Relaxed structures: InGa5AsSb5

One point defect at a time was put into InGa5AsSb5: Ga vacancy (site 1 of 3); Ga vacancy (site 2 of 3); As-on-Sb antisite (site 2 of 3). The perfect cell has 24 atoms. Its lattice was held, and the atoms relaxed.

InGa5AsSb5 (P2), relaxed in r2SCAN:
{"group": "P2", "cell": {"a": 6.129, "b": 6.13, "c": 9.674, "beta": 108.4}, "sites": [["As", "1b", 0, 0.2461, 0.5], ["Ga", "1a", 0, 0.5066, 0], ["Ga", "2e", 0.1611, 0.012, 0.3427], ["Ga", "2e", 0.3178, 0.4881, 0.6539], ["In", "1c", 0.5, 0.9928, 0], ["Sb", "1d", 0.5, 0.7551, 0.5], ["Sb", "2e", 0.1503, 0.7393, 0.8192], ["Sb", "2e", 0.3286, 0.2604, 0.1756]]}

InGa5AsSb5 (P2), relaxed in PBEsol:
{"group": "P2", "cell": {"a": 6.106, "b": 6.114, "c": 9.643, "beta": 108.45}, "sites": [["As", "1d", 0.5, 0.754, 0.5], ["Ga", "1a", 0, 0.493, 0], ["Ga", "2e", 0.1819, 0.9867, 0.3428], ["Ga", "2e", 0.3356, 0.5118, 0.6534], ["In", "1c", 0.5, 0.0074, 0], ["Sb", "1b", 0, 0.245, 0.5], ["Sb", "2e", 0.1533, 0.7401, 0.8247], ["Sb", "2e", 0.3309, 0.2617, 0.1813]]}

InGa5AsSb5 (P2), relaxed in r2SCAN+D4:
{"group": "P2", "cell": {"a": 6.103, "b": 6.103, "c": 9.633, "beta": 108.4}, "sites": [["As", "1b", 0, 0.246, 0.5], ["Ga", "1a", 0, 0.5068, 0], ["Ga", "2e", 0.161, 0.012, 0.3427], ["Ga", "2e", 0.3177, 0.4879, 0.6537], ["In", "1c", 0.5, 0.9928, 0], ["Sb", "1d", 0.5, 0.7553, 0.5], ["Sb", "2e", 0.1503, 0.7391, 0.819], ["Sb", "2e", 0.3285, 0.2605, 0.1756]]}

A neutral Ga vacancy (site 1 of 3) in InGa5AsSb5 (P2), 24-atom cell, relaxed in r2SCAN:
23
Lattice="-6.1294 6.1295 -0.0035 -6.1294 -6.1295 -0.0035 3.07 0 9.1812" pbc="T T T"
Sb -4.65 -4.502 1.625
Sb -7.675 -1.569 1.628
Sb -4.62 1.62 1.607
Sb -1.391 -1.581 1.67
Ga -6.244 0.128 3.147
Ga -2.942 -3.128 3.19
Ga -2.986 2.989 3.246
Ga 0.075 0.043 3.26
Sb -4.616 -1.502 4.554
As -7.682 1.528 4.623
As -1.497 1.47 4.611
Sb -4.395 4.654 4.832
Ga -6.227 -3.119 6.044
Ga -2.998 0.038 6.04
Ga -6.164 2.971 5.956
Sb -8.018 -1.523 7.28
Sb -4.445 -4.57 7.44
Sb -1.543 -1.603 7.552
Sb -4.59 1.519 7.575
In -6.317 -0.113 9.086
Ga -3.053 3.072 9.128
Ga -3.118 -3.041 9.163
In 0.099 0.013 9.164

A neutral Ga vacancy (site 1 of 3) in InGa5AsSb5 (P2), 24-atom cell, relaxed in PBEsol:
23
Lattice="-6.1059 6.1139 0.0002 -6.1059 -6.1139 0.0002 3.0527 0 9.1475" pbc="T T T"
Sb -4.635 -4.485 1.63
Sb -7.644 -1.566 1.625
Sb -4.599 1.632 1.598
Sb -1.383 -1.582 1.673
Ga -6.222 0.149 3.137
Ga -2.909 -3.141 3.195
Ga 0.07 0.043 3.258
Ga -2.982 2.998 3.256
Sb -4.602 -1.506 4.532
As -1.496 1.473 4.604
As -7.706 1.451 4.673
Sb -4.37 4.67 4.858
Ga -6.155 2.954 5.914
Ga -6.201 -3.106 6.048
Ga -2.997 0.035 6.022
Sb -8.022 -1.465 7.201
Sb -4.378 -4.615 7.352
Sb -1.538 -1.604 7.535
Sb -4.585 1.521 7.56
Ga -3.129 -3.055 9.126
In -6.313 -0.12 9.06
In 0.114 0.034 9.129
Ga -3.027 3.094 9.068

A neutral Ga vacancy (site 1 of 3) in InGa5AsSb5 (P2), 24-atom cell, relaxed in r2SCAN+D4:
23
Lattice="-6.1033 6.1029 -0.0036 -6.1033 -6.1029 -0.0036 3.057 0 9.1418" pbc="T T T"
Sb -4.63 -4.479 1.62
Sb -7.645 -1.563 1.618
Sb -4.601 1.618 1.598
Sb -1.38 -1.573 1.67
Ga -6.22 0.134 3.133
Ga -2.924 -3.12 3.182
Ga -2.972 2.976 3.235
Ga 0.079 0.045 3.252
Sb -4.598 -1.495 4.531
As -7.664 1.503 4.622
As -1.489 1.464 4.594
Sb -4.368 4.636 4.824
Ga -6.139 2.954 5.928
Ga -6.201 -3.102 6.024
Ga -2.985 0.036 6.014
Sb -8.002 -1.5 7.223
Sb -4.409 -4.563 7.387
Sb -1.532 -1.597 7.523
Sb -4.573 1.51 7.546
In -6.301 -0.117 9.044
Ga -3.109 -3.032 9.121
In 0.107 0.019 9.125
Ga -3.037 3.066 9.08

A neutral Ga vacancy (site 2 of 3) in InGa5AsSb5 (P2), 24-atom cell, relaxed in r2SCAN:
23
Lattice="-6.1294 6.1295 -0.0035 -6.1294 -6.1295 -0.0035 3.07 0 9.1812" pbc="T T T"
Sb -4.675 -4.566 1.636
Sb -1.502 -1.564 1.611
Sb -4.683 1.552 1.609
Sb -7.618 -1.629 1.665
Ga -3.026 -3.139 3.214
Ga -6.175 -0.024 3.222
Ga -0.156 0.102 3.209
Ga -3.021 2.924 3.195
As -7.633 1.507 4.58
As -1.553 1.553 4.65
Sb -4.597 4.641 4.565
Sb -4.608 -1.604 4.772
Ga -9.115 0.084 6.048
Ga -2.979 0.08 6.008
Ga -6.165 3.004 6.01
Sb -4.552 -4.311 7.396
Sb -7.618 -1.698 7.394
Sb -1.546 -1.558 7.53
Sb -4.545 1.571 7.564
In 0.075 0.099 9.084
Ga -3.033 -3.033 9.168
In -6.171 -0.085 9.167
Ga -3.047 3.104 9.158

A neutral Ga vacancy (site 2 of 3) in InGa5AsSb5 (P2), 24-atom cell, relaxed in PBEsol:
23
Lattice="-6.1059 6.1139 0.0002 -6.1059 -6.1139 0.0002 3.0527 0 9.1475" pbc="T T T"
Sb -4.67 -4.562 1.614
Sb -1.494 -1.561 1.611
Sb -4.645 1.556 1.624
Sb -7.589 -1.607 1.67
Ga -3.049 -3.112 3.2
Ga -6.139 -0.013 3.221
Ga -0.162 0.105 3.21
Ga -2.981 2.916 3.208
As -7.624 1.509 4.572
Sb -4.573 4.63 4.562
As -1.481 1.597 4.691
Sb -4.641 -1.625 4.797
Ga -2.97 0.084 5.945
Ga -6.15 2.996 5.985
Ga -9.075 0.075 6.076
Sb -4.617 -4.257 7.327
Sb -7.514 -1.78 7.307
Sb -1.564 -1.558 7.514
Sb -4.524 1.562 7.551
In 0.076 0.097 9.043
Ga -3.07 -3.041 9.125
In -6.177 -0.106 9.119
Ga -3.011 3.113 9.121

A neutral Ga vacancy (site 2 of 3) in InGa5AsSb5 (P2), 24-atom cell, relaxed in r2SCAN+D4:
23
Lattice="-6.1033 6.1029 -0.0036 -6.1033 -6.1029 -0.0036 3.057 0 9.1418" pbc="T T T"
Sb -4.658 -4.548 1.623
Sb -1.495 -1.554 1.607
Sb -4.659 1.545 1.612
Sb -7.583 -1.621 1.659
Ga -3.017 -3.124 3.196
Ga -6.147 -0.028 3.214
Ga -0.154 0.106 3.199
Ga -3 2.913 3.189
Sb -4.576 4.623 4.547
As -7.603 1.5 4.561
As -1.529 1.562 4.647
Sb -4.604 -1.616 4.768
Ga -9.078 0.085 6.029
Ga -2.966 0.079 5.971
Ga -6.139 2.99 5.98
Sb -4.552 -4.272 7.344
Sb -7.575 -1.709 7.347
Sb -1.539 -1.55 7.498
Sb -4.525 1.561 7.534
In 0.078 0.106 9.041
Ga -3.027 -3.021 9.121
In -6.149 -0.093 9.122
Ga -3.027 3.09 9.119

A neutral As-on-Sb antisite (site 2 of 3) in InGa5AsSb5 (P2), 24-atom cell, relaxed in r2SCAN:
24
Lattice="-6.1294 6.1295 -0.0035 -6.1294 -6.1295 -0.0035 3.07 0 9.1812" pbc="T T T"
Ga -6.129 -3.024 -0.004
In -9.181 -0.021 0.036
Ga -6.129 3.065 -0.004
Sb -4.659 -4.508 1.639
Sb -1.5 -1.593 1.641
Sb -4.649 1.568 1.635
Sb -7.581 -1.6 1.681
Ga -0.075 0.073 3.14
Ga -3.071 -3.059 3.231
Ga -6.117 -0.001 3.215
Ga -3.002 2.986 3.177
As -4.594 -1.504 4.587
As -7.655 1.508 4.583
As -1.534 1.508 4.592
Sb -4.594 4.628 4.587
Ga -6.118 -3.059 5.943
Ga -3.072 -0.001 5.959
Ga -9.114 0.073 6.034
Ga -6.187 2.986 5.997
Sb -4.529 -4.508 7.535
Sb -7.689 -1.593 7.534
Sb -1.608 -1.6 7.493
Sb -4.54 1.568 7.539
In -0.008 -0.021 9.138

A neutral As-on-Sb antisite (site 2 of 3) in InGa5AsSb5 (P2), 24-atom cell, relaxed in PBEsol:
24
Lattice="-6.1059 6.1139 0.0002 -6.1059 -6.1139 0.0002 3.0527 0 9.1475" pbc="T T T"
Ga -6.106 -3.015 0
In -9.149 -0.02 0.04
Ga -6.106 3.06 0
Sb -4.641 -4.494 1.637
Sb -1.496 -1.595 1.638
Sb -4.634 1.562 1.632
Sb -7.554 -1.595 1.682
Ga -0.08 0.075 3.126
Ga -3.061 -3.05 3.233
Ga -6.094 0.001 3.215
Ga -2.994 2.976 3.17
As -4.58 -1.502 4.574
As -7.629 1.503 4.569
As -1.53 1.503 4.579
Sb -4.58 4.618 4.574
Ga -6.098 -3.05 5.915
Ga -3.065 0.001 5.933
Ga -9.08 0.075 6.022
Ga -6.165 2.976 5.978
Sb -4.518 -4.494 7.511
Sb -7.663 -1.595 7.51
Sb -1.605 -1.595 7.466
Sb -4.525 1.562 7.516
In -0.011 -0.02 9.107

A neutral As-on-Sb antisite (site 2 of 3) in InGa5AsSb5 (P2), 24-atom cell, relaxed in r2SCAN+D4:
24
Lattice="-6.1033 6.1029 -0.0036 -6.1033 -6.1029 -0.0036 3.057 0 9.1418" pbc="T T T"
Ga -6.103 -3.011 -0.004
In -9.142 -0.021 0.038
Ga -6.103 3.053 -0.004
Sb -4.64 -4.487 1.634
Sb -1.493 -1.586 1.634
Sb -4.629 1.562 1.628
Sb -7.548 -1.594 1.676
Ga -0.075 0.073 3.128
Ga -3.058 -3.046 3.219
Ga -6.09 -0.001 3.201
Ga -2.989 2.972 3.165
As -4.575 -1.497 4.567
As -7.622 1.501 4.561
As -1.527 1.501 4.574
Sb -4.575 4.608 4.567
Ga -6.092 -3.046 5.916
Ga -3.06 -0.001 5.934
Ga -9.074 0.073 6.007
Ga -6.161 2.972 5.97
Sb -4.509 -4.487 7.501
Sb -7.656 -1.586 7.501
Sb -1.602 -1.594 7.459
Sb -4.521 1.562 7.507
In -0.008 -0.021 9.096
